Relaxed structures: K2Li3Br5

One point defect at a time was put into K2Li3Br5: Br vacancy (site 2 of 3); Br vacancy (site 3 of 3); F interstitial. The perfect cell has 30 atoms. Its lattice was held, and the atoms relaxed.

K2Li3Br5 (C2/m), relaxed in PBEsol:
{"group": "C2/m", "cell": {"a": 14.304, "b": 4.181, "c": 10.018, "beta": 118.02}, "sites": [["Br", "2d", 0, 0.5, 0.5], ["Br", "4i", 0.1019, 0.5, 0.9321], ["Br", "4i", 0.1579, 0, 0.2988], ["K", "4i", 0.1792, 0, 0.7449], ["Li", "2a", 0, 0, 0], ["Li", "4i", 0.0675, 0.5, 0.3101]]}

A neutral Br vacancy (site 2 of 3) in K2Li3Br5 (C2/m), 30-atom cell, spin-polarized, relaxed in PBEsol:
29
Lattice="7.1516 -6.2712 -0.0606 7.1516 6.2712 -0.0606 -4.6308 0 8.8838" pbc="T T T"
Li 7.15 -2.115 -0.035
Li 7.15 2.115 -0.035
Br 5.382 -4.225 0.56
Br 5.385 0 0.567
Br 5.382 4.225 0.56
K 3.428 -2.099 2.229
K 10.521 0 2.203
K 3.428 2.099 2.229
Br 7.99 -2.15 2.58
Br 7.99 2.15 2.58
Li 6.739 -4.366 2.679
Li 6.693 0 2.702
Li 6.739 4.366 2.679
Br 4.857 -4.185 4.375
Br 4.823 0 4.386
Br 4.857 4.185 4.375
Li 3.007 -4.181 6.061
Li 2.991 0 6.1
Br 8.79 0 6.058
Li 3.007 4.181 6.061
Br 1.653 -2.097 6.202
Br 1.653 2.097 6.202
K 6.257 -2.098 6.538
K 6.257 2.098 6.538
K -0.877 0 6.599
Br 4.275 -4.218 8.222
Br 4.295 0 8.228
Br 4.275 4.218 8.222
Li 9.575 0 8.636

A neutral Br vacancy (site 3 of 3) in K2Li3Br5 (C2/m), 30-atom cell, spin-polarized, relaxed in PBEsol (doubtful: the cell's symmetry or starting geometry may have kept it from a lower structure):
29
Lattice="7.1516 -6.2712 -0.0606 7.1516 6.2712 -0.0606 -4.6308 0 8.8838" pbc="T T T"
Li 0.065 0 0.205
Br 5.397 -4.259 0.541
Br 5.397 4.259 0.541
K 3.47 -2.061 2.164
K 10.562 0 2.17
K 3.47 2.061 2.164
Br 8.058 -2.133 2.473
Br 8.058 2.133 2.473
Li 6.682 -4.187 2.707
Br 0.905 0 2.715
Li 6.682 4.187 2.707
Li 7.059 0 3.297
Br 4.834 -4.171 4.376
Br 4.813 0 4.379
Br 4.834 4.171 4.376
Br 8.618 0 5.694
Li 2.917 -4.226 5.989
Li 2.917 4.226 5.989
Li 2.948 0 6.064
Br 1.616 -2.11 6.219
Br 1.616 2.11 6.219
K 6.189 -2.107 6.59
K -0.853 0 6.62
K 6.189 2.107 6.59
Br 4.219 -4.268 8.155
Br 4.201 0 8.226
Br 4.219 4.268 8.155
Li 2.578 -2.184 8.795
Li 2.578 2.184 8.795

A neutral F interstitial in K2Li3Br5 (C2/m), 30-atom cell, spin-polarized, relaxed in PBEsol:
31
Lattice="7.1516 -6.2712 -0.0606 7.1516 6.2712 -0.0606 -4.6308 0 8.8838" pbc="T T T"
Li 7.255 -2.197 -0.052
Li 0.154 -0.029 0.102
Br 5.43 -4.342 0.579
Br 5.409 4.191 0.638
Br 5.381 0.087 0.678
K 10.53 -0.047 2.202
K 3.615 -2.106 2.382
K 3.392 2.141 2.394
Br 8.089 2.276 2.411
Br 7.905 -2.189 2.534
Li 6.642 -4.306 2.774
Br 0.964 -0.026 2.767
Li 6.667 -0.044 2.823
Li 6.604 4.318 2.835
Br 4.835 -4.274 4.503
Br 4.736 0.03 4.467
Br 4.794 4.243 4.565
Br 8.344 0.612 4.74
Li 2.893 -0.014 6.147
Br 1.693 2.237 6.231
Br 1.674 -2.175 6.341
Li 2.972 -4.685 6.418
K 6.211 -2.074 6.547
Li 3.019 4.507 6.468
K 6.189 2.105 6.654
K -0.838 0.004 6.757
F 9.836 -0.116 7.035
Br 4.249 -0.016 8.262
Br 4.483 -4.069 8.357
Br 4.411 3.932 8.532
Li 2.384 2.026 8.727
